Sr2ZrPbO6 (P4/mmm)

This crystal was derived from Sr2ZrTiO6 (P4/mmm; itself made from SrTiO3 by substitution) by replacing Ti by Pb.

Method
The DFT code relaxed the cell in PBE, with the DFT code's soft PAW datasets, plane waves to 420 eV, Gaussian smearing of 0.1 eV. That geometry also served for the hybrid HSE06 and r2SCAN. A copy was also relaxed with the machine-learned potential SevenNet-0.

Computing times, on virtual CPUs of a shared Intel Xeon (Granite Rapids) server
Method | k-points | One run
PBE | 7×7×4 | 17 s on 1 CPU
r2SCAN | 7×7×4 | 4.1 min on 1 CPU
HSE06 | 4×4×2 | 3.7 min on 1 CPU
SevenNet-0 | n/a | under 1 s on 1 CPU
One run is the wall time to compute the 10-atom cell from scratch, at fixed geometry with those k-points, plus any analysis of its bands, orbitals and charges, which differs between methods.

A machine-learned potential finds that this structure, once disturbed, distorts and gains at least 88 meV per atom. Spin-orbit coupling is left out of the properties listed below, though the crystal holds Pb.

Properties
Property | Method and value
Band gap (eV) | PBE gives 0.63, HSE06 gives 1.60, r2SCAN gives 0.94
Formation energy (eV/atom) | PBE gives −2.405, SevenNet-0 gives −2.434
Volume per atom (Å³) | PBE gives 15.05, SevenNet-0 gives 15.22
Harmonic-mean electron mass (m_e) | PBE gives 0.214, r2SCAN gives 0.229
Highest TO phonon at Γ (cm⁻¹) | PBE gives 717, SevenNet-0 gives 725

In PBE the gap is indirect; the valence edge is mainly O p; the conduction edge is mainly Pb s and O p.

Stability
At 0 K, PBE finds it unstable, with imaginary vibration at the zone centre (down to 90i cm⁻¹).

Structure
Tetragonal, P4/mmm (No. 123), with a = 4.230 Å, c = 8.413 Å
O 2h (1/2, 1/2, 0.256), 2e (0, 1/2, 1/2), 2f (0, 1/2, 0)
Pb 1c (1/2, 1/2, 0)
Sr 2g (0, 0, 0.253)
Zr 1d (1/2, 1/2, 1/2)

Zr has 6 O at 2.06 to 2.11 Å; Pb has 6 O at 2.11 to 2.15 Å.